Relaxed structures: Cd2SeTe

Biaxial strain was applied to Cd2SeTe in the (0001) plane. Positive strain is tensile. Indices refer to the conventional cell of the ordered crystal (R3m). On the cubic axes of the simpler crystal in which Se and Te aren't told apart, (0001) is of the type {111}. The atoms and the rest of the lattice relaxed, so that the only stress is the imposed one.

Cd2SeTe (R3m), -3% biaxial strain in the (0001) plane, relaxed in PBEsol (VASP):
{"group": "R3m", "cell": {"a": 4.317, "c": 22.382}, "sites": [["Cd", "3a", 0, 0, 0.5071], ["Cd", "3a", 0, 0, 0.9969], ["Se", "3a", 0, 0, 0.6241], ["Te", "3a", 0, 0, 0.1219]]}

Cd2SeTe (R3m), -1.5% biaxial strain in the (0001) plane, relaxed in PBEsol (VASP):
{"group": "R3m", "cell": {"a": 4.384, "c": 22.083}, "sites": [["Cd", "3a", 0, 0, 0.0041], ["Cd", "3a", 0, 0, 0.4939], ["Se", "3a", 0, 0, 0.375], ["Te", "3a", 0, 0, 0.8771]]}

Cd2SeTe (R3m), +1.5% biaxial strain in the (0001) plane, relaxed in PBEsol (VASP):
{"group": "R3m", "cell": {"a": 4.518, "c": 21.516}, "sites": [["Cd", "3a", 0, 0, 0.5042], ["Cd", "3a", 0, 0, 0.9941], ["Se", "3a", 0, 0, 0.6268], ["Te", "3a", 0, 0, 0.1249]]}
